Relaxed structures: Y2O3

In Y2O3, one Y atom in 18 was replaced by Na or Gd. All runs used one cell of 45 atoms, in which the atoms and the lattice relaxed.

Na substituting for Y in Y2O3 (P-3m1), 1 in 18, spin-polarized, relaxed in PBEsol:
{"group": "R3m", "cell": {"a": 10.948, "c": 17.373}, "sites": [["Na", "3a", 0, 0, 0.815], ["O", "3a", 0, 0, 0.0053], ["O", "3a", 0, 0, 0.3479], ["O", "3a", 0, 0, 0.6165], ["O", "9b", 0.0723, 0.5362, 0.2183], ["O", "9b", 0.0933, 0.5467, 0.5593], ["O", "9b", 0.1071, 0.2142, 0.2289], ["O", "9b", 0.2126, 0.1063, 0.7623], ["O", "9b", 0.2202, 0.1101, 0.1047], ["O", "9b", 0.2213, 0.4426, 0.1138], ["O", "18c", 0.0008, 0.3334, 0.0082], ["Y", "3a", 0, 0, 0.141], ["Y", "3a", 0, 0, 0.4797], ["Y", "9b", 0.2182, 0.4364, 0.3029], ["Y", "9b", 0.2199, 0.11, 0.3084], ["Y", "9b", 0.2208, 0.1104, 0.9717], ["Y", "18c", 0.0101, 0.343, 0.4724]]}

Na substituting for Y in Y2O3 (P-3m1), 1 in 18, spin-polarized, relaxed in r2SCAN:
{"group": "R3m", "cell": {"a": 11.008, "c": 17.532}, "sites": [["Na", "3a", 0, 0, 0.8153], ["O", "3a", 0, 0, 0.0054], ["O", "3a", 0, 0, 0.3479], ["O", "3a", 0, 0, 0.6159], ["O", "9b", 0.0715, 0.5357, 0.2183], ["O", "9b", 0.094, 0.547, 0.5596], ["O", "9b", 0.1072, 0.2144, 0.2288], ["O", "9b", 0.212, 0.106, 0.7624], ["O", "9b", 0.2204, 0.1102, 0.1048], ["O", "9b", 0.2213, 0.4426, 0.1139], ["O", "18c", 0.0009, 0.3338, 0.0082], ["Y", "3a", 0, 0, 0.1407], ["Y", "3a", 0, 0, 0.4792], ["Y", "9b", 0.2182, 0.4363, 0.3028], ["Y", "9b", 0.2197, 0.1098, 0.3084], ["Y", "9b", 0.2206, 0.1103, 0.9719], ["Y", "18c", 0.0096, 0.3428, 0.4723]]}

Gd substituting for Y in Y2O3 (P-3m1), 1 in 18, spin-polarized, relaxed in PBEsol:
{"group": "R3m", "cell": {"a": 10.92, "c": 17.367}, "sites": [["Gd", "3a", 0, 0, 0.8072], ["O", "3a", 0, 0, 0.0049], ["O", "3a", 0, 0, 0.34], ["O", "3a", 0, 0, 0.6737], ["O", "9b", 0.1069, 0.5535, 0.5555], ["O", "9b", 0.1109, 0.2218, 0.5561], ["O", "9b", 0.1111, 0.2222, 0.222], ["O", "9b", 0.2211, 0.4422, 0.4379], ["O", "9b", 0.2215, 0.1107, 0.1037], ["O", "9b", 0.2221, 0.1111, 0.4379], ["O", "18c", 0, 0.3334, 0.0068], ["Y", "3a", 0, 0, 0.1387], ["Y", "3a", 0, 0, 0.4726], ["Y", "9b", 0.2217, 0.4434, 0.6385], ["Y", "9b", 0.2222, 0.4444, 0.3053], ["Y", "9b", 0.2222, 0.4444, 0.9719], ["Y", "18c", 0.0003, 0.3328, 0.1394]]}

Gd substituting for Y in Y2O3 (P-3m1), 1 in 18, spin-polarized, relaxed in r2SCAN:
{"group": "R3m", "cell": {"a": 10.979, "c": 17.55}, "sites": [["Gd", "3a", 0, 0, 0.807], ["O", "3a", 0, 0, 0.0047], ["O", "3a", 0, 0, 0.3399], ["O", "3a", 0, 0, 0.6738], ["O", "9b", 0.1068, 0.5534, 0.5555], ["O", "9b", 0.1108, 0.2216, 0.5561], ["O", "9b", 0.1111, 0.2222, 0.2219], ["O", "9b", 0.2209, 0.4419, 0.438], ["O", "9b", 0.2214, 0.1107, 0.1037], ["O", "9b", 0.2221, 0.1111, 0.4379], ["O", "18c", 0, 0.3334, 0.0067], ["Y", "3a", 0, 0, 0.1386], ["Y", "3a", 0, 0, 0.4725], ["Y", "9b", 0.2217, 0.4433, 0.6387], ["Y", "9b", 0.2222, 0.4444, 0.3055], ["Y", "9b", 0.2222, 0.4444, 0.972], ["Y", "18c", 0.0004, 0.3328, 0.1392]]}
